Relaxed structures: Sn3Ge13

In Sn3Ge13, every Sn atom was replaced by Si or Pb. Each began in the structure of Sn3Ge13, and the atoms and the lattice relaxed within its symmetry.

Sn3Ge13 (P3m1), relaxed in PBE:
{"group": "P3m1", "cell": {"a": 4.189, "c": 27.554}, "sites": [["Ge", "1a", 0, 0, 0.4238], ["Ge", "1a", 0, 0, 0.8253], ["Ge", "1a", 0, 0, 0.9163], ["Ge", "1b", "1/3", "2/3", 0.0499], ["Ge", "1b", "1/3", "2/3", 0.1993], ["Ge", "1b", "1/3", "2/3", 0.2894], ["Ge", "1b", "1/3", "2/3", 0.4525], ["Ge", "1b", "1/3", "2/3", 0.706], ["Ge", "1b", "1/3", "2/3", 0.7965], ["Ge", "1c", "2/3", "1/3", 0.0789], ["Ge", "1c", "2/3", "1/3", 0.1706], ["Ge", "1c", "2/3", "1/3", 0.5862], ["Ge", "1c", "2/3", "1/3", 0.6772], ["Sn", "1a", 0, 0, 0.3256], ["Sn", "1b", "1/3", "2/3", 0.5498], ["Sn", "1b", "1/3", "2/3", 0.9527]]}

Si3Ge13 (P3m1), relaxed in PBE:
{"group": "P3m1", "cell": {"a": 4.02, "c": 26.39}, "sites": [["Ge", "1a", 0, 0, 0.4214], ["Ge", "1a", 0, 0, 0.8288], ["Ge", "1a", 0, 0, 0.924], ["Ge", "1b", "1/3", "2/3", 0.0454], ["Ge", "1b", "1/3", "2/3", 0.2048], ["Ge", "1b", "1/3", "2/3", 0.299], ["Ge", "1b", "1/3", "2/3", 0.4539], ["Ge", "1b", "1/3", "2/3", 0.7025], ["Ge", "1b", "1/3", "2/3", 0.7966], ["Ge", "1c", "2/3", "1/3", 0.0777], ["Ge", "1c", "2/3", "1/3", 0.1726], ["Ge", "1c", "2/3", "1/3", 0.5751], ["Ge", "1c", "2/3", "1/3", 0.6703], ["Si", "1a", 0, 0, 0.3288], ["Si", "1b", "1/3", "2/3", 0.5455], ["Si", "1b", "1/3", "2/3", 0.9537]]}
